Relaxed structures: W3MoS3Te5

One point defect at a time was put into W3MoS3Te5: S vacancy (site 3 of 3); Te vacancy (site 1 of 5); H interstitial. The perfect cell has 24 atoms. Its lattice was held, and the atoms relaxed.

A neutral S vacancy (site 3 of 3) in W3MoS3Te5 (P1), 24-atom cell, relaxed in r2SCAN+rVV10:
23
Lattice="1.189 3.3904 -5.7467 -1.189 3.3902 5.7466 14.0509 -1.6951 -0.067" pbc="T T T"
W 11.202 1.695 -4.618
Te 2.581 3.389 -3.487
S 9.41 1.696 -2.998
Te 6.176 3.396 -2.75
Te 12.626 1.696 -2.301
W 10.614 -0.035 -1.757
W 10.614 3.427 -1.757
W 3.961 3.39 -1.161
Te 1.894 1.695 -0.644
Te 1.896 5.085 -0.641
S 8.799 -0.005 -0.108
S 8.799 3.396 -0.109
S 5.197 1.695 0.033
S 5.202 5.085 0.033
Te 12.041 0.023 0.542
Te 12.041 3.368 0.541
W 10.004 1.696 1.174
Mo 3.377 1.695 1.613
Mo 3.384 5.085 1.615
Te 1.39 3.391 2.259
Te 4.987 3.385 2.998
Te 11.453 1.696 3.427
W 2.771 3.389 4.585

A neutral S vacancy (site 3 of 3) in W3MoS3Te5 (P1), 24-atom cell, relaxed in rVV10:
23
Lattice="1.2096 3.4414 -5.8339 -1.2106 3.4479 5.8376 14.0634 -1.7244 -0.1181" pbc="T T T"
W 11.206 1.717 -4.735
Te 2.578 3.442 -3.547
S 9.397 1.72 -3.086
Te 6.232 3.449 -2.798
Te 12.658 1.72 -2.382
W 10.612 -0.045 -1.831
W 10.611 3.485 -1.829
W 3.981 3.445 -1.181
Te 1.876 1.722 -0.664
Te 1.877 5.166 -0.657
S 8.773 -0.005 -0.152
S 8.772 3.446 -0.151
S 5.233 1.722 0.027
S 5.236 5.167 0.031
Te 12.062 0.019 0.511
Te 12.062 3.422 0.512
W 9.987 1.721 1.156
Mo 3.385 1.724 1.628
Mo 3.391 5.167 1.634
Te 1.366 3.447 2.288
Te 5.021 3.439 3.038
Te 11.474 1.723 3.441
W 2.77 3.446 4.654

A neutral Te vacancy (site 1 of 5) in W3MoS3Te5 (P1), 24-atom cell, relaxed in r2SCAN+rVV10:
23
Lattice="1.189 3.3904 -5.7467 -1.189 3.3902 5.7466 14.0509 -1.6951 -0.067" pbc="T T T"
W 11.236 1.587 -4.709
Te 2.566 3.388 -3.461
S 9.436 1.733 -3.042
Te 6.159 3.392 -2.72
Te 12.644 1.685 -2.348
W 10.605 -0.01 -1.78
W 10.598 3.409 -1.665
W 3.947 3.392 -1.132
Te 1.884 1.696 -0.614
Te 1.879 5.086 -0.61
S 8.716 3.384 -0.166
S 8.823 0 -0.098
S 5.183 1.696 0.062
S 5.185 5.086 0.061
Te 12.059 0 0.509
W 10.037 1.798 1.06
Mo 3.366 1.696 1.645
Mo 3.372 5.085 1.644
Te 1.377 3.394 2.286
S 8.238 1.65 2.698
Te 4.974 3.39 3.03
Te 11.471 1.709 3.403
W 2.758 3.39 4.614

A neutral Te vacancy (site 1 of 5) in W3MoS3Te5 (P1), 24-atom cell, relaxed in rVV10:
23
Lattice="1.2096 3.4414 -5.8339 -1.2106 3.4479 5.8376 14.0634 -1.7244 -0.1181" pbc="T T T"
W 11.263 1.597 -4.83
Te 2.553 3.439 -3.521
S 9.44 1.758 -3.13
Te 6.203 3.444 -2.769
Te 12.691 1.711 -2.425
W 10.617 -0.014 -1.851
W 10.61 3.462 -1.719
W 3.956 3.446 -1.152
Te 1.857 1.723 -0.631
Te 1.849 5.166 -0.624
S 8.691 3.437 -0.21
S 8.815 -0.001 -0.141
S 5.207 1.722 0.057
S 5.209 5.167 0.058
Te 12.097 -0.001 0.478
W 10.042 1.834 1.031
Mo 3.364 1.725 1.662
Mo 3.371 5.167 1.663
Te 1.342 3.45 2.316
S 8.22 1.676 2.699
Te 4.998 3.445 3.073
Te 11.499 1.736 3.415
W 2.746 3.446 4.684

A neutral H interstitial in W3MoS3Te5 (P1), 24-atom cell, relaxed in r2SCAN+rVV10:
25
Lattice="1.189 3.3904 -5.7467 -1.189 3.3902 5.7466 14.0509 -1.6951 -0.067" pbc="T T T"
W 11.219 1.762 -4.62
Te 2.536 3.461 -3.391
S 9.395 1.761 -3
Te 6.151 3.462 -2.645
Te 12.661 1.761 -2.32
W 10.62 0.066 -1.739
W 10.62 3.457 -1.739
W 3.93 3.455 -1.048
Te 1.821 1.778 -0.6
Te 1.825 5.14 -0.595
S 8.79 0.067 -0.119
S 8.79 3.457 -0.119
S 5.24 1.792 0.09
S 5.23 5.125 0.091
Te 12.07 0.066 0.555
Te 12.071 3.456 0.555
H 3.464 0.069 0.788
W 10.03 1.763 1.127
Mo 3.378 1.773 1.628
Mo 3.375 5.148 1.64
Te 1.379 3.459 2.342
S 8.206 1.761 2.747
Te 4.957 3.459 3.08
Te 11.472 1.761 3.427
W 2.747 3.462 4.703

A neutral H interstitial in W3MoS3Te5 (P1), 24-atom cell, relaxed in rVV10:
25
Lattice="1.2096 3.4414 -5.8339 -1.2106 3.4479 5.8376 14.0634 -1.7244 -0.1181" pbc="T T T"
W 11.229 1.786 -4.732
Te 2.532 3.513 -3.452
S 9.384 1.787 -3.086
Te 6.204 3.514 -2.694
Te 12.696 1.787 -2.395
W 10.62 0.065 -1.806
W 10.619 3.51 -1.804
W 3.948 3.511 -1.069
Te 1.801 1.805 -0.619
Te 1.803 5.221 -0.612
S 8.765 0.067 -0.16
S 8.765 3.512 -0.158
S 5.276 1.822 0.083
S 5.267 5.204 0.087
Te 12.097 0.067 0.525
Te 12.098 3.511 0.527
H 3.473 0.07 0.793
W 10.018 1.79 1.104
Mo 3.386 1.802 1.643
Mo 3.383 5.229 1.656
Te 1.357 3.514 2.371
S 8.173 1.79 2.75
Te 4.988 3.515 3.12
Te 11.486 1.79 3.441
W 2.745 3.52 4.774
